Relaxed structures: Pb

A uniaxial stress strained pure Pb along [001]. Positive strain is tensile. The atoms and the rest of the lattice relaxed, so that the only stress is the imposed one.

Pb (Im-3m), unstable to distortion according to a learned potential, relaxed in r2SCAN (VASP):
{"group": "Im-3m", "cell": {"a": 3.958}, "sites": [["Pb", "2a", 0, 0, 0]]}

Pb (Im-3m), -0.5% uniaxial strain along [001], relaxed in r2SCAN (VASP):
{"group": "I4/mmm", "cell": {"a": 3.973, "c": 3.939}, "sites": [["Pb", "2a", 0, 0, 0]]}

Pb (Im-3m), -0.5% uniaxial strain along [001], relaxed in PBEsol (Quantum ESPRESSO):
{"group": "I4/mmm", "cell": {"a": 3.921, "c": 3.886}, "sites": [["Pb", "2a", 0, 0, 0]]}

Pb (Im-3m), -0.5% uniaxial strain along [001], relaxed in LDA (ABINIT):
{"group": "I4/mmm", "cell": {"a": 3.881, "c": 3.848}, "sites": [["Pb", "2a", 0, 0, 0]]}

Pb (Im-3m), +0.5% uniaxial strain along [001], relaxed in r2SCAN (VASP):
{"group": "I4/mmm", "cell": {"a": 3.945, "c": 3.979}, "sites": [["Pb", "2a", 0, 0, 0]]}

Pb (Im-3m), +0.5% uniaxial strain along [001], relaxed in PBEsol (Quantum ESPRESSO):
{"group": "I4/mmm", "cell": {"a": 3.893, "c": 3.926}, "sites": [["Pb", "2a", 0, 0, 0]]}

Pb (Im-3m), +0.5% uniaxial strain along [001], relaxed in LDA (ABINIT):
{"group": "I4/mmm", "cell": {"a": 3.855, "c": 3.886}, "sites": [["Pb", "2a", 0, 0, 0]]}

Pb (Im-3m), +1% uniaxial strain along [001], relaxed in r2SCAN (VASP):
{"group": "I4/mmm", "cell": {"a": 3.934, "c": 3.999}, "sites": [["Pb", "2a", 0, 0, 0]]}

Pb (Im-3m), +1% uniaxial strain along [001], relaxed in PBEsol (Quantum ESPRESSO):
{"group": "I4/mmm", "cell": {"a": 3.883, "c": 3.945}, "sites": [["Pb", "2a", 0, 0, 0]]}

Pb (Im-3m), +1% uniaxial strain along [001], relaxed in LDA (ABINIT):
{"group": "I4/mmm", "cell": {"a": 3.845, "c": 3.906}, "sites": [["Pb", "2a", 0, 0, 0]]}

Pb (Im-3m), +1% uniaxial strain along [001], other dimensions held, relaxed in r2SCAN (VASP):
{"group": "I4/mmm", "cell": {"a": 3.959, "c": 3.999}, "sites": [["Pb", "2a", 0, 0, 0]]}

Pb (Im-3m), +1% uniaxial strain along [001], other dimensions held, relaxed in PBEsol (Quantum ESPRESSO):
{"group": "I4/mmm", "cell": {"a": 3.906, "c": 3.945}, "sites": [["Pb", "2a", 0, 0, 0]]}

Pb (Im-3m), +1% uniaxial strain along [001], other dimensions held, relaxed in LDA (ABINIT):
{"group": "I4/mmm", "cell": {"a": 3.867, "c": 3.906}, "sites": [["Pb", "2a", 0, 0, 0]]}
